Relaxed structures: TiCo5Al4

Films of TiCo5Al4 with (101) faces were cut to different thicknesses. Each has the bulk's composition, and bare surfaces. Indices refer to the conventional cell of the ordered crystal (P4/mmm). On the cubic axes of the simpler crystal in which Al and Ti aren't told apart, (101) is of the type {510}. The in-plane lattice was held at the bulk's, and all atoms relaxed.

TiCo5Al4 (P4/mmm), spin-polarized, relaxed in r2SCAN (doubtful):
{"group": "P4/mmm", "cell": {"a": 2.857, "c": 14.375}, "sites": [["Al", "2g", 0, 0, 0.206], ["Al", "2g", 0, 0, 0.4013], ["Co", "1d", 0.5, 0.5, 0.5], ["Co", "2h", 0.5, 0.5, 0.1034], ["Co", "2h", 0.5, 0.5, 0.3045], ["Ti", "1a", 0, 0, 0]]}

The (101) surface of TiCo5Al4 (P4/mmm), 5.6 Å film, spin-polarized, relaxed in PBEsol:
20
Lattice="14.325 0 0 0 2.8702 0 0 0 18.0668" pbc="T T F"
Al 7.949 0 6.476
Co 1.281 1.435 6.791
Al 10.995 0 7.023
Co 3.94 1.435 7.287
Ti 13.962 0 7.547
Co 6.419 1.435 7.566
Co 9.294 1.435 7.878
Al 2.311 0 8.415
Co 12.141 1.435 8.624
Al 4.963 0 8.924
Al 7.637 0 9.143
Co 0.459 1.435 9.443
Al 10.289 0 9.652
Co 3.306 1.435 10.189
Ti 12.963 0 10.52
Co 6.181 1.435 10.501
Co 8.66 1.435 10.779
Al 1.605 0 11.044
Co 11.319 1.435 11.276
Al 4.651 0 11.591

The (101) surface of TiCo5Al4 (P4/mmm), 5.6 Å film, spin-polarized, relaxed in r2SCAN (doubtful):
20
Lattice="14.6563 0 0 0 2.8572 0 0 0 18.0668" pbc="T T F"
Al 8.149 0 6.452
Co 1.407 1.429 6.759
Al 11.227 0 7.035
Co 4.034 1.429 7.18
Ti 14.292 0 7.548
Co 6.514 1.429 7.537
Co 9.477 1.429 7.872
Al 2.36 0 8.457
Co 12.423 1.429 8.619
Al 5.082 0 8.96
Al 7.809 0 9.107
Co 0.469 1.429 9.448
Al 10.531 0 9.61
Co 3.414 1.429 10.195
Ti 13.255 0 10.519
Co 6.377 1.429 10.53
Co 8.858 1.429 10.887
Al 1.664 0 11.032
Co 11.484 1.429 11.308
Al 4.742 0 11.615

The (101) surface of TiCo5Al4 (P4/mmm), 8.4 Å film, spin-polarized, relaxed in PBEsol:
30
Lattice="14.325 0 0 0 2.8702 0 0 0 20.8787" pbc="T T F"
Al 8.028 0 6.615
Co 1.22 1.435 6.702
Al 10.961 0 7.114
Co 3.925 1.435 7.151
Ti 13.92 0 7.438
Co 6.483 1.435 7.652
Co 9.319 1.435 8.092
Al 2.293 0 8.282
Co 12.143 1.435 8.671
Al 4.907 0 8.808
Al 7.627 0 9.269
Co 0.504 1.435 9.31
Al 10.414 0 9.823
Co 3.27 1.435 10
Ti 13.175 0 10.439
Co 6.012 1.435 10.439
Co 8.754 1.435 10.878
Al 1.611 0 11.056
Al 4.398 0 11.61
Co 11.521 1.435 11.568
Al 7.118 0 12.07
Co 14.207 1.435 12.208
Al 9.732 0 12.597
Co 2.706 1.435 12.786
Co 5.542 1.435 13.226
Ti 12.43 0 13.44
Co 8.099 1.435 13.728
Al 1.064 0 13.764
Co 10.805 1.435 14.177
Al 3.997 0 14.263

The (101) surface of TiCo5Al4 (P4/mmm), 8.4 Å film, spin-polarized, relaxed in r2SCAN (doubtful):
30
Lattice="14.6563 0 0 0 2.8572 0 0 0 20.8787" pbc="T T F"
Al 8.198 0 6.597
Co 1.367 1.429 6.659
Al 11.187 0 7.141
Co 4.015 1.429 7.054
Ti 14.261 0 7.46
Co 6.545 1.429 7.599
Co 9.476 1.429 8.054
Al 2.336 0 8.351
Co 12.432 1.429 8.658
Al 4.996 0 8.853
Al 7.773 0 9.235
Co 0.546 1.429 9.339
Al 10.627 0 9.786
Co 3.375 1.429 10.03
Ti 13.48 0 10.439
Co 6.151 1.429 10.439
Co 8.928 1.429 10.849
Al 1.676 0 11.092
Co 11.757 1.429 11.539
Al 4.53 0 11.644
Al 7.307 0 12.026
Co 14.527 1.429 12.22
Al 9.967 0 12.528
Co 2.827 1.429 12.825
Co 5.758 1.429 13.28
Ti 12.699 0 13.419
Al 1.116 0 13.738
Co 8.288 1.429 13.825
Co 10.936 1.429 14.22
Al 4.105 0 14.282

The (101) surface of TiCo5Al4 (P4/mmm), 11.2 Å film, spin-polarized, relaxed in PBEsol:
40
Lattice="14.325 0 0 0 2.8702 0 0 0 23.6906" pbc="T T F"
Al 8.027 0 6.659
Co 1.216 1.435 6.652
Al 10.937 0 7.105
Co 3.962 1.435 7.139
Ti 13.909 0 7.386
Co 6.502 1.435 7.707
Co 9.316 1.435 8.14
Al 2.302 0 8.226
Co 12.13 1.435 8.645
Al 4.914 0 8.819
Al 7.642 0 9.331
Co 0.51 1.435 9.257
Al 10.413 0 9.845
Co 3.26 1.435 9.959
Ti 13.188 0 10.368
Co 6.002 1.435 10.479
Al 1.609 0 11.016
Co 8.773 1.435 10.974
Al 4.343 0 11.592
Co 11.537 1.435 11.563
Al 7.107 0 12.098
Co 14.238 1.435 12.128
Al 9.84 0 12.674
Co 2.677 1.435 12.716
Co 5.447 1.435 13.212
Ti 12.587 0 13.323
Co 8.19 1.435 13.732
Al 1.037 0 13.845
Al 3.808 0 14.359
Co 10.939 1.435 14.434
Al 6.535 0 14.871
Co 13.645 1.435 15.045
Al 9.148 0 15.464
Co 2.134 1.435 15.55
Co 4.947 1.435 15.983
Ti 11.866 0 16.305
Al 0.513 0 16.585
Co 7.488 1.435 16.551
Al 3.423 0 17.032
Co 10.234 1.435 17.039
